Crystal record: Co2HfGe2 (I4/mmm)

The starting structure is a calculated one from the Alexandria database (agm002143813).

Method
We optimised the atoms and lattice with plane-wave r2SCAN in our DFT code, keeping the symmetry. For comparison we relaxed it with the hybrid HSE06 (our DFT code), PBEsol (our DFT code) and the machine-learned potential PET-OMat-S.

Computing times, on virtual CPUs of a shared AMD EPYC server
Method | k-points | One run
r2SCAN (our DFT code) | 9×9×9 | 32 s on 1 CPU
r2SCAN (GPAW) | 9×9×9 | not given
PBEsol (our DFT code) | 9×9×9 | 19 s on 1 CPU
r2SCAN (our DFT code, second run) | 9×9×9 | 91 s on 1 CPU
mBEEF (VASP) | 9×9×9 | not given
HSE12s (our DFT code) | 7×7×7 | 36 s on 4 CPUs
HSE06 (our DFT code) | 7×7×7 | 33 s on 4 CPUs
PET-OMat-S | n/a | under 1 s on 1 CPU
PBEsol+DMFT (w2dynamics) | 12×12×12 | not given
One run is the wall time to compute the 5-atom cell from scratch, at fixed geometry with those k-points, plus any analysis of its bands, orbitals and charges, which differs between methods. DMFT's k-points and times are for primitive cells, which can have fewer atoms, and one run covers its bands and all the iterations of its loop.

The properties listed below are for a state with no moment on Co. HSE06 tends to make a metal's bands too wide and its moments too large, so a GGA is often nearer to measurement. The density of states is a broadened average over interpolated bands, and can be 20% or more from the value at the Fermi level itself.

Structure
The crystal is tetragonal (I4/mmm). Its primitive cell in POSCAR format:
Co2HfGe2
1.0
0 -3.7748 0
-3.7748 0 0
1.8874 -1.8874 -4.9697
Co Ge Hf
2 2 1
Direct
0.75 0.75 0.5
0.25 0.25 0.5
0.3789 0.6211 0.2423
0.6211 0.3789 0.7577
0 0 0

Stability
At 0 K, PBEsol finds no imaginary vibration at the zone centre.

Properties
Property | Method and value
Formation energy (eV/atom) | r2SCAN gives −0.339, HSE06 gives −0.258, PBEsol gives −0.484, PET-OMat-S gives −0.404
Volume per atom (Å³) | r2SCAN gives 14.16, HSE06 gives 14.08, PBEsol gives 14.02, PET-OMat-S gives 14.53
Bulk modulus (GPa) | PBEsol gives 183, PET-OMat-S gives 165
Density of states at E_F (states/eV per atom) | r2SCAN gives 0.52, HSE06 gives 0.33, PBEsol gives 0.61
Shear modulus (GPa) | PBEsol gives 81, PET-OMat-S gives 66
Debye temperature from elasticity (K) | PBEsol gives 384, PET-OMat-S gives 350
Highest phonon at Γ (cm⁻¹) | HSE06 gives 349, PBEsol gives 340, PET-OMat-S gives 328

It has no band gap in r2SCAN, and the states at the Fermi level are mainly Co d and Hf d. It has none in HSE12s or HSE06 either. Dynamical mean-field theory (PBEsol+DMFT in w2dynamics; U = 7.3 eV and J = 0.88 eV on Co d) describes the paramagnet at 600 K. Such results depend on U and J. The paramagnet is a Fermi liquid. It has a mass enhancement of 1.3 and no large unscreened d moment.